Lu2ScTaO7 (Ama2)

Lu2ScTaO7 was built from Y3TaO7 (C2221) by replacing Y by Lu, then replacing 33.3% of the Lu by Sc in an ordered pattern.

VASP relaxed the cell in PBEsol, with PBE PAW potentials (O, Sc_sv, Lu, Ta_pv), a 520 eV cutoff, Gaussian smearing of 0.02 eV. That geometry also served for r2SCAN (VASP). A copy was also relaxed with the machine-learned potential MACE-MPA-0.

Computing times, on virtual CPUs of a shared server
Method | k-points | One run
PBEsol (VASP) | 3×3×3 | 7.4 min on 2 CPUs
r2SCAN (VASP) | 3×3×3 | 11 min on 2 CPUs
MACE-MPA-0 | n/a | 1.3 s on 1 CPU
One run is the wall time to compute the 22-atom cell from scratch, at fixed geometry with those k-points, plus any analysis of its bands, orbitals and charges, which differs between methods.

Orthorhombic, Ama2 (No. 40), with a = 7.275 Å, b = 10.159 Å, c = 7.251 Å
O 4b (1/4, 0.0758, 0.999), 4b (3/4, 0.1425, 0.494), 4b (1/4, 0.1328, 0.509), 8c (0.545, 0.1306, 0.190), 8c (0.030, 0.3746, 0.292)
Sc 4b (1/4, 0.2369, 0.770)
Lu 4b (1/4, 0.2309, 0.233), 4a (0, 0, 0.528)
Ta 4a (0, 0, 0.003)

Sc has 7 O at 2.03 to 2.34 Å; Ta has 6 O at 1.93 to 2.00 Å.

Band gap (eV): PBEsol gives 3.30, r2SCAN gives 3.80
Formation energy (eV/atom): PBEsol gives −3.433, MACE-MPA-0 gives −3.573
Volume per atom (Å³): PBEsol gives 12.18, MACE-MPA-0 gives 12.45
Bulk modulus (GPa): MACE-MPA-0 gives 149
Harmonic-mean electron mass (m_e): PBEsol gives 1.138, r2SCAN gives 1.242
Harmonic-mean hole mass (m_e): PBEsol gives 1.68, r2SCAN gives 1.73

In PBEsol the gap is direct; the valence edge is mainly O p; the conduction edge is mainly Ta d.

At 0 K, MACE-MPA-0 finds no imaginary vibration at the zone centre. Its PBEsol energy of mixing from Lu3TaO7 and Sc3TaO7 in the C2221 structure is −12 meV/atom.